Crystal record: SnGe2SiO8 (Pmm2)

SnGe2SiO8 was derived from SnGe2SiO8 (Imm2; itself made from SnO2 by substitution) by rearranging the Si and Ge atoms into a pattern of space group Pmm2.

Structure relaxed by r2SCAN in the program VASP. Also run on that structure: the hybrid HSE06@PBE (GPAW). Relaxed separately: PBEsol (GPAW).

Computing times, on virtual CPUs of a shared Intel Xeon server
Method | k-points | One run
r2SCAN (VASP) | 4×3×3 | not given
PBEsol (GPAW) | 4×3×3 | 6.3 min on 2 CPUs
HSE06@PBE (GPAW) | 2×2×2 | 4 min on 4 CPUs
One run is the wall time to compute the 24-atom cell from scratch, at fixed geometry with those k-points, plus any analysis of its bands, orbitals and charges, which differs between methods.

The crystal is orthorhombic (Pmm2). Its primitive cell in extended XYZ format, in Å:
24
Lattice="0 0 5.8344 0 6.2357 0 -6.3703 0 0" pbc="T T T"
O -3.185 4.318 4.202
O 0 1.297 1.364
O 0 4.938 1.364
O -3.185 1.918 4.202
O -1.205 3.118 2.844
O -4.388 0 5.834
O -5.166 3.118 2.844
O -1.982 0 5.834
O -3.185 4.334 1.618
O 0 1.253 4.475
O 0 4.982 4.475
O -3.185 1.902 1.618
O -4.377 0 2.917
O -1.16 3.118 0.064
O -5.21 3.118 0.064
O -1.993 0 2.917
Si 0 3.118 1.435
Si -3.185 3.118 2.894
Ge -3.185 0 4.345
Ge 0 0 0.014
Ge -3.185 0 1.485
Ge 0 3.118 4.371
Sn 0 0 2.905
Sn -3.185 3.118 0.001

Property | r2SCAN | HSE06@PBE | PBEsol
Band gap (eV) | 2.63 | 3.77 | 1.74
Formation energy (eV/atom) | −2.056 | n/a | −1.934
Volume per atom (Å³) | 9.66 | n/a | 9.76
Harmonic-mean electron mass (m_e) | 0.284 | n/a | n/a

In r2SCAN the gap is direct in this ordered cell; the valence edge is mainly O p; the conduction edge is mainly Ge s and O s.

At 0 K, the machine-learned potential MACE-MPA-0 finds it unstable, with imaginary vibration at the zone centre (down to 146i cm⁻¹). In r2SCAN another ordering, of space group Pmmn, lies 5 meV/atom lower.